Relaxed structures: ZrWGe

Films of ZrWGe were cut with (001) or (100) faces. Each has the bulk's composition, and bare surfaces. Indices refer to the conventional cell of the ordered crystal (Pnma). The in-plane lattice was held at the bulk's, and all atoms relaxed.

The (001) surface of ZrWGe (Pnma), 12.4 Å film, relaxed in r2SCAN:
18
Lattice="7.0279 0 0 0 3.5806 0 0 0 24.0457" pbc="T T F"
Zr 0.409 0.895 6.623
Ge 5.269 2.685 6.595
W 2.649 2.685 7.443
W 4.417 0.895 8.312
Ge 1.757 0.895 9.058
Zr 6.709 2.685 9.235
Zr 3.181 2.685 10.621
Ge 5.279 0.895 10.829
W 0.893 0.895 11.551
W 6.134 2.685 12.495
Ge 1.749 2.685 13.217
Zr 3.847 0.895 13.424
Zr 0.318 0.895 14.811
Ge 5.271 2.685 14.988
W 2.611 2.685 15.734
W 4.379 0.895 16.603
Zr 6.619 2.685 17.422
Ge 1.758 0.895 17.451

The (001) surface of ZrWGe (Pnma), 12.4 Å film, relaxed in PBEsol:
18
Lattice="6.9934 0 0 0 3.5444 0 0 0 24.0457" pbc="T T F"
Ge 5.261 2.658 6.605
Zr 0.422 0.886 6.666
W 2.64 2.658 7.457
W 4.397 0.886 8.329
Ge 1.754 0.886 9.079
Zr 6.683 2.658 9.251
Zr 3.173 2.658 10.637
Ge 5.253 0.886 10.832
W 0.888 0.886 11.547
W 6.105 2.658 12.499
Ge 1.741 2.658 13.214
Zr 3.821 0.886 13.409
Zr 0.311 0.886 14.795
Ge 5.239 2.658 14.966
W 2.597 2.658 15.716
W 4.353 0.886 16.588
Ge 1.733 0.886 17.44
Zr 6.572 2.658 17.38

The (100) surface of ZrWGe (Pnma), 14.0 Å film, relaxed in r2SCAN:
24
Lattice="3.5806 0 0 0 8.3241 0 0 0 26.3368" pbc="T T F"
Zr 0.895 6.982 6.697
W 0.895 3.708 7.382
Ge 0.895 1.193 7.718
Ge 2.685 5.339 7.837
W 2.685 7.845 8.751
Zr 2.685 2.775 9.304
Zr 0.895 5.581 9.975
W 0.895 0.498 10.547
Ge 0.895 2.998 11.436
Ge 2.685 7.173 11.41
W 2.685 4.652 12.262
Zr 2.685 1.388 12.832
Zr 0.895 6.936 13.504
W 0.895 3.672 14.075
Ge 0.895 1.152 14.927
Ge 2.685 5.326 14.901
W 2.685 7.826 15.789
Zr 2.685 2.743 16.362
Zr 0.895 5.549 17.033
W 0.895 0.479 17.586
Ge 0.895 2.985 18.5
Ge 2.685 7.132 18.618
W 2.685 4.616 18.955
Zr 2.685 1.342 19.64

The (100) surface of ZrWGe (Pnma), 14.0 Å film, relaxed in PBEsol:
24
Lattice="3.5444 0 0 0 8.2856 0 0 0 26.3368" pbc="T T F"
Zr 0.886 6.903 6.733
W 0.886 3.679 7.379
Ge 0.886 1.176 7.713
Ge 2.658 5.301 7.915
W 2.658 7.797 8.769
Zr 2.658 2.751 9.311
Zr 0.886 5.555 10.014
W 0.886 0.501 10.544
Ge 0.886 2.982 11.43
Ge 2.658 7.144 11.429
W 2.658 4.639 12.27
Zr 2.658 1.384 12.831
Zr 0.886 6.901 13.505
W 0.886 3.647 14.067
Ge 0.886 1.141 14.907
Ge 2.658 5.303 14.906
W 2.658 7.784 15.793
Zr 2.658 2.73 16.323
Zr 0.886 5.535 17.026
W 0.886 0.488 17.568
Ge 0.886 2.985 18.422
Ge 2.658 7.109 18.624
W 2.658 4.607 18.958
Zr 2.658 1.383 19.604
